Relaxed structures: Mg4ZrAg5

In Mg4ZrAg5, every Zr atom was replaced by Sc, Ti, Hf or Ta. Each began in the structure of Mg4ZrAg5, and the atoms and the lattice relaxed within its symmetry.

Mg4ZrAg5 (P4/mmm), relaxed in LDA (GPAW):
{"group": "P4/mmm", "cell": {"a": 3.11, "c": 17.799}, "sites": [["Ag", "1d", 0.5, 0.5, 0.5], ["Ag", "2h", 0.5, 0.5, 0.1106], ["Ag", "2h", 0.5, 0.5, 0.3055], ["Mg", "2g", 0, 0, 0.2072], ["Mg", "2g", 0, 0, 0.4028], ["Zr", "1a", 0, 0, 0]]}

Mg4ZrAg5 (P4/mmm), relaxed in TM (VASP):
{"group": "P4/mmm", "cell": {"a": 3.141, "c": 18.245}, "sites": [["Ag", "1d", 0.5, 0.5, 0.5], ["Ag", "2h", 0.5, 0.5, 0.1108], ["Ag", "2h", 0.5, 0.5, 0.3056], ["Mg", "2g", 0, 0, 0.2074], ["Mg", "2g", 0, 0, 0.4028], ["Zr", "1a", 0, 0, 0]]}

Mg4ZrAg5 (P4/mmm), relaxed in WC (SIESTA):
{"group": "P4/mmm", "cell": {"a": 3.169, "c": 17.899}, "sites": [["Ag", "1d", 0.5, 0.5, 0.5], ["Ag", "2h", 0.5, 0.5, 0.1103], ["Ag", "2h", 0.5, 0.5, 0.3053], ["Mg", "2g", 0, 0, 0.2068], ["Mg", "2g", 0, 0, 0.4028], ["Zr", "1a", 0, 0, 0]]}

Mg4ScAg5 (P4/mmm), relaxed in PBEsol (VASP):
{"group": "P4/mmm", "cell": {"a": 3.287, "c": 16.694}, "sites": [["Ag", "1d", 0.5, 0.5, 0.5], ["Ag", "2h", 0.5, 0.5, 0.1053], ["Ag", "2h", 0.5, 0.5, 0.305], ["Mg", "2g", 0, 0, 0.2048], ["Mg", "2g", 0, 0, 0.4023], ["Sc", "1a", 0, 0, 0]]}

Mg4ScAg5 (P4/mmm), relaxed in TM (VASP):
{"group": "P4/mmm", "cell": {"a": 3.289, "c": 16.707}, "sites": [["Ag", "1d", 0.5, 0.5, 0.5], ["Ag", "2h", 0.5, 0.5, 0.1074], ["Ag", "2h", 0.5, 0.5, 0.3055], ["Mg", "2g", 0, 0, 0.2057], ["Mg", "2g", 0, 0, 0.4026], ["Sc", "1a", 0, 0, 0]]}

Mg4TiAg5 (P4/mmm), spin-polarized, relaxed in PBEsol (VASP):
{"group": "P4/mmm", "cell": {"a": 3.128, "c": 17.825}, "sites": [["Ag", "1d", 0.5, 0.5, 0.5], ["Ag", "2h", 0.5, 0.5, 0.099], ["Ag", "2h", 0.5, 0.5, 0.3001], ["Mg", "2g", 0, 0, 0.1989], ["Mg", "2g", 0, 0, 0.4001], ["Ti", "1a", 0, 0, 0]]}

Mg4TiAg5 (P4/mmm), spin-polarized, relaxed in TM (VASP):
{"group": "P4/mmm", "cell": {"a": 3.117, "c": 17.995}, "sites": [["Ag", "1d", 0.5, 0.5, 0.5], ["Ag", "2h", 0.5, 0.5, 0.1006], ["Ag", "2h", 0.5, 0.5, 0.3005], ["Mg", "2g", 0, 0, 0.1997], ["Mg", "2g", 0, 0, 0.4003], ["Ti", "1a", 0, 0, 0]]}

Mg4HfAg5 (P4/mmm), relaxed in PBEsol (VASP):
{"group": "P4/mmm", "cell": {"a": 3.168, "c": 17.799}, "sites": [["Ag", "1d", 0.5, 0.5, 0.5], ["Ag", "2h", 0.5, 0.5, 0.1069], ["Ag", "2h", 0.5, 0.5, 0.3044], ["Hf", "1a", 0, 0, 0], ["Mg", "2g", 0, 0, 0.2053], ["Mg", "2g", 0, 0, 0.4023]]}

Mg4HfAg5 (P4/mmm), relaxed in TM (VASP):
{"group": "P4/mmm", "cell": {"a": 3.158, "c": 17.941}, "sites": [["Ag", "1d", 0.5, 0.5, 0.5], ["Ag", "2h", 0.5, 0.5, 0.1077], ["Ag", "2h", 0.5, 0.5, 0.3045], ["Hf", "1a", 0, 0, 0], ["Mg", "2g", 0, 0, 0.2056], ["Mg", "2g", 0, 0, 0.4024]]}

Mg4TaAg5 (P4/mmm), relaxed in PBEsol (VASP):
{"group": "P4/mmm", "cell": {"a": 3.056, "c": 18.615}, "sites": [["Ag", "1d", 0.5, 0.5, 0.5], ["Ag", "2h", 0.5, 0.5, 0.1025], ["Ag", "2h", 0.5, 0.5, 0.3016], ["Mg", "2g", 0, 0, 0.2015], ["Mg", "2g", 0, 0, 0.4007], ["Ta", "1a", 0, 0, 0]]}

Mg4TaAg5 (P4/mmm), relaxed in LDA (GPAW):
{"group": "P4/mmm", "cell": {"a": 2.967, "c": 19.009}, "sites": [["Ag", "1d", 0.5, 0.5, 0.5], ["Ag", "2h", 0.5, 0.5, 0.1027], ["Ag", "2h", 0.5, 0.5, 0.3011], ["Mg", "2g", 0, 0, 0.2015], ["Mg", "2g", 0, 0, 0.4004], ["Ta", "1a", 0, 0, 0]]}

Mg4TaAg5 (P4/mmm), relaxed in TM (VASP) (doubtful: it relaxed to a cell whose proportions differ from the given one's by over 8%):
{"group": "P4/mmm", "cell": {"a": 2.98, "c": 19.672}, "sites": [["Ag", "1d", 0.5, 0.5, 0.5], ["Ag", "2h", 0.5, 0.5, 0.1021], ["Ag", "2h", 0.5, 0.5, 0.3003], ["Mg", "2g", 0, 0, 0.2007], ["Mg", "2g", 0, 0, 0.3999], ["Ta", "1a", 0, 0, 0]]}

Mg4TaAg5 (P4/mmm), relaxed in WC (SIESTA):
{"group": "P4/mmm", "cell": {"a": 3.086, "c": 18.257}, "sites": [["Ag", "1d", 0.5, 0.5, 0.5], ["Ag", "2h", 0.5, 0.5, 0.1031], ["Ag", "2h", 0.5, 0.5, 0.3012], ["Mg", "2g", 0, 0, 0.2011], ["Mg", "2g", 0, 0, 0.4006], ["Ta", "1a", 0, 0, 0]]}
